Computed properties of ZrSnPt2Se8 (P1)

ZrSnPt2Se8 was modelled from ZrSnPt2Se8 (P2/m; itself made from SnSe2 by substitution) by rearranging the Sn and Pt atoms into a pattern of space group P1.

The geometry is from r2SCAN+rVV10 (VASP, 450 eV cutoff). Single-point runs followed with the hybrid HSE06 (VASP).

Computing times, on virtual CPUs of a shared Intel Xeon server
Method | k-points | One run
r2SCAN+rVV10 (VASP) | 3×3×3 | 5.2 min on 16 CPUs
r2SCAN (VASP) | 3×3×3 | 10 min on 6 CPUs
OFR2 (VASP) | 3×3×3 | 4.8 min on 6 CPUs
PBE0 (VASP) | 2×2×2 | 16 min on 16 CPUs
HSE06 (VASP) | 2×2×2 | 15 min on 16 CPUs
One run is the wall time to compute the 24-atom cell from scratch, at fixed geometry with those k-points, plus any analysis of its bands, orbitals and charges, which differs between methods.

Spin-orbit coupling is left out of the properties listed below, though the crystal holds Pt.

The crystal is triclinic (P1). Its primitive cell in extended XYZ format, in Å:
24
Lattice="-6.0327 3.7552 0.0416 6.0378 3.7636 -0.0378 0.0759 3.7532 -12.6793" pbc="T T T"
Se -1.4 7.624 -10.579
Se 4.606 7.392 -10.544
Se 1.593 5.642 -11.782
Se 1.49 9.38 -11.614
Se 4.705 5.527 -7.445
Se -1.439 5.783 -7.216
Se 1.563 3.624 -8.532
Se 1.457 7.602 -8.36
Se -1.25 7.529 -4.122
Se -1.325 3.744 -4.016
Se 1.485 5.758 -5.142
Se -4.564 5.527 -5.056
Se -1.731 1.876 -1.097
Se -1.707 5.65 -1.16
Se 1.61 3.768 -2.304
Se -4.446 3.734 -2.197
Zr -0.051 7.526 -0.222
Zr -0.048 3.766 -0.289
Sn 0.077 3.773 -6.322
Sn 0.034 5.63 -9.568
Pt 0.081 7.534 -6.253
Pt 0.068 9.372 -9.503
Pt 0.051 5.64 -3.072
Pt 0.039 1.87 -3.028

In r2SCAN+rVV10 another ordering, of space group Pm, lies 10 meV/atom lower.

Band gap (eV): r2SCAN+rVV10 gives 0.68, HSE06 gives 1.09
Formation energy (eV/atom): r2SCAN+rVV10 gives −0.703
Volume per atom (Å³): r2SCAN+rVV10 gives 23.98
Harmonic-mean electron mass (m_e): r2SCAN+rVV10 gives 0.690

In r2SCAN+rVV10 the gap is indirect; the valence edge is mainly Se p; the conduction edge is mainly Pt d and Se p. PBE0 typically makes a semiconductor's gap 0.5 eV too wide. The hybrid PBE0 in the program VASP disagrees on the band gap, giving 1.74 eV. Rev-vdW-DF2 in the program VASP disagrees on the band gap, giving 0.29 eV. The tight-binding model GFN1-xTB has no result, as it relaxes the crystal to another structure.